Relaxed structures: W4S3O5

Sheets with different numbers of (001) layers were taken from layered W4S3O5, stacked as in the bulk. Indices refer to the conventional cell of the ordered crystal (Cm). Each sheet stands free in vacuum, and its atoms and in-plane lattice relaxed.

A sheet of W4S3O5 (Cm), 1 layer, relaxed in PBE+D3(BJ):
12
Lattice="5.8543 0.0027 0 -2.8927 5.0897 0 0 0 16.391" pbc="T T F"
S -1.411 4.228 6.491
O -0.015 1.703 7.041
O 2.976 1.677 6.985
O 1.474 4.263 7.041
W 2.926 0.026 8.203
W 1.503 2.533 8.21
W 4.385 2.536 8.203
W -2.891 5.088 8.202
O 2.916 1.711 9.41
O -1.439 4.244 9.353
S 0.032 1.701 9.892
S 1.499 4.224 9.892

A sheet of W4S3O5 (Cm), 2 layers, relaxed in PBE+D3(BJ):
24
Lattice="5.8526 0.0015 0 -2.8929 5.0876 0 0 0 22.2285" pbc="T T F"
S -1.4 4.22 6.48
O -0.003 1.696 7.03
O 2.985 1.669 6.974
O 1.484 4.253 7.03
W 2.936 0.018 8.191
W 1.512 2.526 8.201
W 4.395 2.528 8.191
W -2.879 5.08 8.193
O -1.428 4.235 9.344
O 2.928 1.702 9.396
S 0.039 1.692 9.88
S 1.508 4.219 9.88
S 2.205 2.123 12.346
O -2.163 4.663 12.83
O -0.772 2.162 12.89
O 0.699 4.69 12.89
W 0.719 2.987 14.05
W 2.139 0.434 14.052
W 5.11 0.433 14.057
W 3.64 3.016 14.052
O 2.17 2.143 15.204
O -2.224 4.699 15.258
S -0.745 2.121 15.74
S 0.748 4.688 15.74
